Relaxed structures: C2H6Hg

In C2H6Hg, every Hg atom was replaced by Mg, Ni, Cu or Cd. Each began in the structure of C2H6Hg, and the atoms and the lattice relaxed within its symmetry.

C2H6Hg (P21/c), relaxed in r2SCAN+D3(BJ):
{"group": "P2_1/c", "cell": {"a": 3.855, "b": 7.539, "c": 7.398, "beta": 117.14}, "sites": [["C", "4e", 0.3331, 0.6754, 0.7376], ["H", "4e", 0.2055, 0.6922, 0.2002], ["H", "4e", 0.3421, 0.6325, 0.8804], ["H", "4e", 0.3697, 0.1811, 0.7437], ["Hg", "2a", 0, 0, 0]]}

C2H6Hg (P21/c), relaxed in HSE06+D3(BJ):
{"group": "P2_1/c", "cell": {"a": 3.965, "b": 7.773, "c": 7.294, "beta": 118.65}, "sites": [["C", "4e", 0.3372, 0.663, 0.7501], ["H", "4e", 0.226, 0.7061, 0.2115], ["H", "4e", 0.3344, 0.623, 0.8926], ["H", "4e", 0.3665, 0.1624, 0.721], ["Hg", "2a", 0, 0, 0]]}

C2H6Mg (P21/c), unstable to distortion according to a learned potential, relaxed in r2SCAN+D3(BJ):
{"group": "P2_1/c", "cell": {"a": 3.826, "b": 6.241, "c": 7.251, "beta": 120.64}, "sites": [["C", "4e", 0.1729, 0.2443, 0.2403], ["H", "4e", 0.1065, 0.742, 0.7534], ["H", "4e", 0.2407, 0.1017, 0.6937], ["H", "4e", 0.4188, 0.1896, 0.396], ["Mg", "2a", 0, 0, 0]]}

C2H6Mg (P21/c), unstable to distortion according to a learned potential, relaxed in HSE06+D3(BJ):
{"group": "P2_1/c", "cell": {"a": 3.813, "b": 6.234, "c": 7.249, "beta": 120.77}, "sites": [["C", "4e", 0.1713, 0.2438, 0.239], ["H", "4e", 0.1098, 0.743, 0.7555], ["H", "4e", 0.2383, 0.1024, 0.6915], ["H", "4e", 0.4187, 0.1892, 0.3948], ["Mg", "2a", 0, 0, 0]]}

C2H6Cu (P21/c), unstable to distortion according to a learned potential, relaxed in r2SCAN+D3(BJ):
{"group": "P2_1/c", "cell": {"a": 3.751, "b": 5.972, "c": 6.391, "beta": 110.76}, "sites": [["C", "4e", 0.0892, 0.2449, 0.7196], ["Cu", "2a", 0, 0, 0], ["H", "4e", 0.1685, 0.0953, 0.6513], ["H", "4e", 0.1947, 0.7391, 0.7687], ["H", "4e", 0.3128, 0.1925, 0.368]]}

C2H6Cu (P21/c), unstable to distortion according to a learned potential, relaxed in rVV10:
{"group": "P2_1/c", "cell": {"a": 3.801, "b": 6.147, "c": 6.562, "beta": 110.21}, "sites": [["C", "4e", 0.0819, 0.2494, 0.7146], ["Cu", "2a", 0, 0, 0], ["H", "4e", 0.158, 0.1034, 0.6453], ["H", "4e", 0.1983, 0.7443, 0.7718], ["H", "4e", 0.3048, 0.1915, 0.3593]]}

C2H6Cu (P21/c), unstable to distortion according to a learned potential, relaxed in HSE06+D3(BJ):
{"group": "P2_1/c", "cell": {"a": 3.772, "b": 5.989, "c": 6.349, "beta": 110.46}, "sites": [["C", "4e", 0.0812, 0.2424, 0.7225], ["Cu", "2a", 0, 0, 0], ["H", "4e", 0.1619, 0.0952, 0.6522], ["H", "4e", 0.2057, 0.7427, 0.7737], ["H", "4e", 0.2998, 0.1902, 0.3691]]}

C2H6Cd (P21/c), relaxed in rVV10:
{"group": "P2_1/c", "cell": {"a": 3.861, "b": 7.303, "c": 7.498, "beta": 117.06}, "sites": [["C", "4e", 0.3282, 0.6783, 0.7494], ["Cd", "2a", 0, 0, 0], ["H", "4e", 0.1979, 0.6844, 0.2135], ["H", "4e", 0.3277, 0.6274, 0.887], ["H", "4e", 0.3707, 0.1853, 0.7282]]}

C2H6Cd (P21/c), relaxed in HSE06+D3(BJ):
{"group": "P2_1/c", "cell": {"a": 3.916, "b": 7.194, "c": 7.575, "beta": 117.32}, "sites": [["C", "4e", 0.3251, 0.6934, 0.7267], ["Cd", "2a", 0, 0, 0], ["H", "4e", 0.1922, 0.6695, 0.1868], ["H", "4e", 0.3441, 0.6502, 0.8689], ["H", "4e", 0.3849, 0.2016, 0.7586]]}
